Relaxed structures: Tm2Ni2Al

Films of Tm2Ni2Al with (010) faces were cut to different thicknesses. Each has the bulk's composition, and bare surfaces. The in-plane lattice was held at the bulk's, and all atoms relaxed.

Tm2Ni2Al (Immm), spin-polarized, relaxed in PBEsol:
{"group": "Immm", "cell": {"a": 4.066, "b": 5.265, "c": 8.316}, "sites": [["Al", "2b", 0, 0.5, 0.5], ["Ni", "4g", 0, 0.2644, 0], ["Tm", "4i", 0, 0, 0.2984]]}

The (010) surface of Tm2Ni2Al (Immm), 5.3 Å film, spin-polarized, relaxed in PBEsol:
10
Lattice="8.3158 0 0 0 4.0664 0 0 0 18.1134" pbc="T T F"
Ni 0 0 6.839
Tm 1.742 2.033 7.582
Tm 6.574 2.033 7.582
Al 4.158 0 7.888
Ni 0 0 9.062
Ni 4.158 2.033 9.052
Al 0 2.033 10.225
Tm 2.416 0 10.532
Tm 5.9 0 10.532
Ni 4.158 2.033 11.275
